Computed properties of Ag3Co3Al (R3m)

This crystal was derived from Ag3Cu3Al (R3m; itself made from Cu by substitution) by replacing Cu by Co.

VASP relaxed the cell in PBEsol, with PBE PAW potentials (Al, Co, Ag), a 500 eV cutoff, Gaussian smearing of 0.1 eV. A copy was also relaxed with the machine-learned potential SevenNet-l3i5 and r2SCAN (VASP).

Computing times, on virtual CPUs of a shared Intel Xeon server
Method | k-points | One run
PBEsol (VASP) | 15×15×15 | 7.5 min on 16 CPUs
r2SCAN (VASP) | 15×15×15 | 27 min on 16 CPUs
SevenNet-l3i5 | n/a | under 1 s on 1 CPU
One run is the wall time to compute the 7-atom cell from scratch, at fixed geometry with those k-points, plus any analysis of its bands, orbitals and charges, which differs between methods.

The density of states is a broadened average over interpolated bands, and can be 20% or more from the value at the Fermi level itself. The spins were started parallel, and another order may lie lower.

The crystal is trigonal (R3m). Its primitive cell in POSCAR format:
Ag3Co3Al
1.0
1.3494 2.3373 0
-1.3494 2.3373 0
0 -1.5582 15.0623
Al Co Ag
1 3 3
Direct
0.2865 0.2865 0.8594
0.995 0.995 0.9851
0.578 0.578 0.7341
0.426 0.426 0.2781
0.8624 0.8624 0.5873
0.1414 0.1414 0.4242
0.7106 0.7106 0.1319

Property | PBEsol | SevenNet-l3i5 | r2SCAN
Formation energy (eV/atom) | 0.206 | 0.183 | n/a
Spin moment per atom (μB) | 0.50 | n/a | 0.70
Volume per atom (Å³) | 13.57 | 14.47 | n/a
Bulk modulus (GPa) | n/a | 119 | n/a
Density of states at E_F (states/eV per atom) | 1.00 | n/a | 0.59

It has no band gap in PBEsol, and the states at the Fermi level are mainly Co d.

At 0 K, SevenNet-l3i5 finds no imaginary vibration at the zone centre. In PBEsol it is unstable against its elements.